Relaxed structures: W3MoS5Te3

One point defect at a time was put into W3MoS5Te3: S vacancy (site 5 of 5); Te vacancy (site 2 of 3). The perfect cell has 24 atoms. Its lattice was held, and the atoms relaxed.

W3MoS5Te3 (Pm), relaxed in r2SCAN+rVV10:
{"group": "Pm", "cell": {"a": 5.702, "b": 3.299, "c": 13.293, "beta": 90.18}, "sites": [["Mo", "1b", 0.1665, 0.5, 0.2491], ["S", "1a", 0.3331, 0, 0.1348], ["S", "1a", 0.3335, 0, 0.3639], ["S", "1a", 0.67, 0, 0.8685], ["S", "1b", 0.8284, 0.5, 0.1348], ["S", "1b", 0.8316, 0.5, 0.3635], ["Te", "1a", 0.6684, 0, 0.6093], ["Te", "1b", 0.1664, 0.5, 0.6155], ["Te", "1b", 0.1682, 0.5, 0.8985], ["W", "1a", 0.3426, 0, 0.7564], ["W", "1a", 0.6636, 0, 0.2495], ["W", "1b", 0.8277, 0.5, 0.7562]]}

A neutral S vacancy (site 5 of 5) in W3MoS5Te3 (Pm), 24-atom cell, spin-polarized, relaxed in r2SCAN+rVV10:
23
Lattice="5.7022 3.299 -0.0093 -5.7022 3.299 0.0093 -0.0212 3.299 13.2926" pbc="T T T"
Te -0.965 1.649 1.356
Te -0.96 4.948 1.357
S -3.83 3.298 1.771
S 1.873 3.3 1.761
W 0.971 1.649 3.249
W -1.964 3.299 3.259
W 3.738 3.299 3.25
W 0.971 4.948 3.255
Te -0.964 4.948 5.13
Te 4.74 4.948 5.121
Te 1.88 3.296 5.212
Te 1.88 6.601 5.212
S -1.914 3.321 8.45
S -1.914 6.576 8.45
S 0.948 4.948 8.465
Mo -0.964 4.948 9.974
W -3.789 6.582 9.974
W 1.913 6.614 9.964
Mo -0.954 8.247 9.955
S 0.956 8.247 11.437
S 0.994 4.948 11.488
S -1.923 6.625 11.488
S 3.779 6.571 11.479

A neutral S vacancy (site 5 of 5) in W3MoS5Te3 (Pm), 24-atom cell, spin-polarized, relaxed in rVV10:
23
Lattice="5.7871 3.3486 -0.0078 -5.7871 3.3486 0.0078 -0.0181 3.3486 13.2978" pbc="T T T"
Te -0.973 1.674 1.313
Te -0.968 5.023 1.316
S -3.88 3.347 1.742
S 1.907 3.35 1.735
W 0.993 1.674 3.241
W 3.799 3.348 3.245
W 0.993 5.023 3.248
W -1.988 3.349 3.252
Te 4.817 5.023 5.15
Te 1.913 3.345 5.244
Te -0.972 5.023 5.157
Te 1.913 6.701 5.244
S -1.945 3.37 8.438
S -1.945 6.676 8.438
S 0.96 5.023 8.455
Mo -0.982 5.023 9.98
W -3.848 6.68 9.981
W 1.939 6.715 9.973
Mo -0.972 8.372 9.964
S 1.003 5.023 11.516
S -1.955 6.723 11.515
S 3.832 6.671 11.507
S 0.967 8.372 11.463

A neutral Te vacancy (site 2 of 3) in W3MoS5Te3 (Pm), 24-atom cell, relaxed in r2SCAN+rVV10:
23
Lattice="5.7022 3.299 -0.0093 -5.7022 3.299 0.0093 -0.0212 3.299 13.2926" pbc="T T T"
Te -0.963 1.649 1.331
S -3.81 3.293 1.729
S 1.893 3.305 1.719
W 0.992 1.649 3.173
W 3.819 3.147 3.193
W -1.883 3.451 3.202
W 0.862 4.948 3.214
Te 4.72 4.948 4.983
Te 1.916 3.322 5.088
Te 1.916 6.575 5.088
Te -0.936 4.948 5.229
S -1.929 3.299 8.499
S -4.765 4.948 8.506
S 0.939 4.948 8.501
S -1.929 6.598 8.499
Mo -0.977 4.948 10.024
W -3.812 6.597 10.026
W 1.891 6.599 10.017
Mo -0.977 8.247 10.018
S 0.948 4.948 11.54
S -1.927 6.604 11.544
S 3.776 6.592 11.535
S 0.941 8.247 11.543

A neutral Te vacancy (site 2 of 3) in W3MoS5Te3 (Pm), 24-atom cell, relaxed in rVV10:
23
Lattice="5.7871 3.3486 -0.0078 -5.7871 3.3486 0.0078 -0.0181 3.3486 13.2978" pbc="T T T"
Te -0.98 1.674 1.291
S -3.864 3.339 1.694
S 1.923 3.358 1.686
W 1.013 1.674 3.155
W 3.882 3.178 3.181
W -1.905 3.519 3.188
W 0.863 5.023 3.201
Te 4.794 5.023 4.995
Te 1.943 3.369 5.108
Te 1.943 6.676 5.108
Te -0.948 5.023 5.272
S -1.955 3.348 8.489
S -4.833 5.023 8.497
S 0.956 5.023 8.493
S -1.955 6.698 8.489
Mo -0.99 5.023 10.034
W -3.866 6.696 10.037
W 1.921 6.698 10.029
Mo -0.989 8.372 10.028
S 0.964 5.023 11.572
S -1.953 6.704 11.574
S 3.834 6.691 11.566
S 0.957 8.372 11.576
